HgZnSe2 (P3m1)

This crystal was derived from MgZnSe2 (P3m1; itself made from ZnO by substitution) by replacing Mg by Hg.

PBEsol: plane-wave DFT (VASP), gave the structure
PET-OMat-S: machine-learned potential, relaxed for itself

Computing times, on virtual CPUs of a shared server
Method | k-points | One run
PBEsol (VASP) | 9×9×5 | 64 s on 1 CPU
PET-OMat-S | n/a | under 1 s on 1 CPU
One run is the wall time to compute the 4-atom cell from scratch, at fixed geometry with those k-points, plus any analysis of its bands, orbitals and charges, which differs between methods.

data_HgZnSe2
_symmetry_space_group_name_H-M 'P3m1'
_symmetry_Int_Tables_number 156
_cell_length_a 4.145
_cell_length_b 4.145
_cell_length_c 6.876
_cell_angle_alpha 90
_cell_angle_beta 90
_cell_angle_gamma 120
loop_
_atom_site_label
_atom_site_fract_x
_atom_site_fract_y
_atom_site_fract_z
Hg1 0 0 0.0123
Zn1 0.3333 0.6667 0.4994
Se1 0.3333 0.6667 0.8545
Se2 0 0 0.3944

Zn has 4 Se at 2.44 to 2.50 Å; Hg has 4 Se at 2.63 Å.

At 0 K, PET-OMat-S finds no imaginary vibration in a supercell of 32 atoms.

Property | PBEsol | PET-OMat-S
Formation energy (eV/atom) | −0.396 | −0.420
Volume per atom (Å³) | 25.57 | 27.09
Bulk modulus (GPa) | n/a | 47

It has no band gap in PBEsol.